Computed properties of Ga3Ti2AlO9 (P-3m1)

Ga3Ti2AlO9 was modelled from LaAlO3 (Pm-3m) by replacing 66.7% of the Al by Ti in an ordered pattern, then replacing La by Ga.

How was it computed?
We optimised the atoms and lattice with plane-wave PBE in VASP, keeping the symmetry. For comparison we relaxed it with the machine-learned potential MACE-MPA-0.

Computing times, on virtual CPUs of a shared server
Method | k-points | One run
PBE (VASP) | 7×7×5 | 2.4 min on 4 CPUs
MACE-MPA-0 | n/a | under 1 s on 1 CPU
One run is the wall time to compute the 15-atom cell from scratch, at fixed geometry with those k-points, plus any analysis of its bands, orbitals and charges, which differs between methods.

An atom moved by 1.1 Å as the cell relaxed, so its bonds may not be those that it was built with. A machine-learned potential finds that this structure, once disturbed, distorts and gains at least 277 meV per atom. In PBE, the conduction edge lies off the points of symmetry and was only roughly located, which at times puts the electron mass 10% or more off.

Where are the atoms?
The crystal is trigonal (P-3m1). Its primitive cell in POSCAR format:
Ga3Ti2AlO9
1.0
0 2.7435 -4.752
0 5.4871 0
7.0596 0 0
O Ti Al Ga
9 2 1 3
Direct
0.8377 0.3246 0.8156
0.1667 0.6667 0.1667
0.4956 0.0087 0.5178
0.1667 0.1667 0.1667
0.4956 0.4956 0.5178
0.8377 0.8377 0.8156
0.3246 0.8377 0.8156
0.6667 0.1667 0.1667
0.0087 0.4956 0.5178
0 0 0.0335
0.3333 0.3333 0.2999
0.6667 0.6667 0.6667
0.3333 0.3333 0.6739
0.6667 0.6667 0.1667
0 0 0.6595

What is known of its stability?
At 0 K, MACE-MPA-0 finds it unstable, with imaginary vibration at the zone centre (down to 260i cm⁻¹).

What does the calculation predict?
Property | Method and value
Band gap (eV) | PBE gives 0.34
Formation energy (eV/atom) | PBE gives −1.971, MACE-MPA-0 gives −2.081
Volume per atom (Å³) | PBE gives 12.27, MACE-MPA-0 gives 12.35
Harmonic-mean electron mass (m_e) | PBE gives 0.725

In PBE the gap is indirect; the valence edge is mainly Ga s and O p; the conduction edge is mainly O p, Ga s and Ga p.